Hexagonal Na3AgTe from first principles

This crystal was derived from Cs3AgTe (P21/m) by replacing Cs by Na.

Structure relaxed by r2SCAN in our DFT code. Relaxed separately: the hybrid HSE06 (our DFT code), PBEsol (our DFT code) and the machine-learned potential SevenNet-l3i5.

Computing times, on virtual CPUs of a shared AMD EPYC server
Method | k-points | One run
r2SCAN (our DFT code) | 5×8×5 | 52 s on 1 CPU
PBEsol (our DFT code) | 5×8×5 | 36 s on 1 CPU
revTPSS (VASP) | 5×8×5 | not given
HSE06 (our DFT code) | 5×8×5 | 38 s on 8 CPUs
SevenNet-l3i5 | n/a | under 1 s on 1 CPU
One run is the wall time to compute the 10-atom cell from scratch, at fixed geometry with those k-points, plus any analysis of its bands, orbitals and charges, which differs between methods.

A machine-learned potential finds that this structure, once disturbed, distorts and gains at least 20 meV per atom. HSE06 tends to make a metal's bands too wide and its moments too large, so a GGA is often nearer to measurement. The density of states is a broadened average over interpolated bands, and can be 20% or more from the value at the Fermi level itself.

The crystal is hexagonal (P63/m). Its primitive cell in extended XYZ format, in Å:
10
Lattice="0 4.0723 -7.0535 -5.0916 0 0 0 4.0723 7.0535" pbc="T T T"
Ag -3.819 2.036 3.527
Ag -1.273 2.036 3.527
Te -3.819 6.109 1.176
Te -1.273 2.036 -1.176
Na -3.819 1.131 0.759
Na -1.273 7.013 -0.759
Na -3.819 4.886 4.127
Na -1.273 3.259 -4.127
Na -3.819 4.164 -1.359
Na -1.273 3.981 1.359

Property | Method and value
Formation energy (eV/atom) | r2SCAN gives −0.559, HSE06 gives −0.517, PBEsol gives −0.421, SevenNet-l3i5 gives −0.526
Volume per atom (Å³) | r2SCAN gives 29.25, HSE06 gives 29.88, PBEsol gives 28.79, SevenNet-l3i5 gives 30.08
Density of states at E_F (states/eV per atom) | r2SCAN gives 0.19, HSE06 gives 0.19, PBEsol gives 0.21
Highest phonon at Γ (cm⁻¹) | r2SCAN gives 264, HSE06 gives 249, PBEsol gives 265, SevenNet-l3i5 gives 234

It has no band gap in r2SCAN. It has none in HSE06 either. With 7×10×7 k-points in place of 5×8×5, r2SCAN gives a density of states at E_F of 0.26 states/eV per atom.

At 0 K, r2SCAN finds it unstable, with imaginary vibration at the zone centre (down to 33i cm⁻¹).